Relaxed structures: LaYAgAl

In LaYAgAl, every Ag atom was replaced by Li or Mg. Each began in the structure of LaYAgAl, and the atoms and the lattice relaxed within its symmetry.

LaYAgAl (P4mm), relaxed in PBEsol (VASP):
{"group": "P4mm", "cell": {"a": 3.569, "c": 7.707}, "sites": [["Ag", "1b", 0.5, 0.5, 0.7099], ["Al", "1b", 0.5, 0.5, 0.2605], ["La", "1a", 0, 0, 0.9984], ["Y", "1a", 0, 0, 0.4951]]}

LaYAgAl (P4mm), relaxed in r2SCAN-L (VASP):
{"group": "P4mm", "cell": {"a": 3.612, "c": 7.817}, "sites": [["Ag", "1b", 0.5, 0.5, 0.7095], ["Al", "1b", 0.5, 0.5, 0.2615], ["La", "1a", 0, 0, 0.0017], ["Y", "1a", 0, 0, 0.4913]]}

LaYLiAl (P4mm), relaxed in PBEsol (VASP):
{"group": "P4mm", "cell": {"a": 3.61, "c": 7.813}, "sites": [["Al", "1b", 0.5, 0.5, 0.2587], ["La", "1a", 0, 0, 0.007], ["Li", "1b", 0.5, 0.5, 0.7202], ["Y", "1a", 0, 0, 0.4782]]}

LaYLiAl (P4mm), relaxed in r2SCAN-L (VASP):
{"group": "P4mm", "cell": {"a": 3.653, "c": 7.849}, "sites": [["Al", "1b", 0.5, 0.5, 0.2579], ["La", "1a", 0, 0, 0.0064], ["Li", "1b", 0.5, 0.5, 0.7225], ["Y", "1a", 0, 0, 0.4771]]}

LaYMgAl (P4mm), relaxed in PBEsol (VASP):
{"group": "P4mm", "cell": {"a": 3.679, "c": 7.783}, "sites": [["Al", "1b", 0.5, 0.5, 0.2598], ["La", "1a", 0, 0, 0.0081], ["Mg", "1b", 0.5, 0.5, 0.7212], ["Y", "1a", 0, 0, 0.4748]]}

LaYMgAl (P4mm), held on the lattice of LaYAgAl, relaxed in r2SCAN (VASP):
{"group": "P4mm", "cell": {"a": 3.625, "c": 7.787}, "sites": [["Al", "1b", 0.5, 0.5, 0.2596], ["La", "1a", 0, 0, 0.0067], ["Mg", "1b", 0.5, 0.5, 0.7214], ["Y", "1a", 0, 0, 0.4764]]}

LaYMgAl (P4mm), held on the lattice of LaYAgAl, relaxed in PBEsol (VASP):
{"group": "P4mm", "cell": {"a": 3.569, "c": 7.706}, "sites": [["Al", "1b", 0.5, 0.5, 0.2584], ["La", "1a", 0, 0, 0.0062], ["Mg", "1b", 0.5, 0.5, 0.723], ["Y", "1a", 0, 0, 0.4764]]}
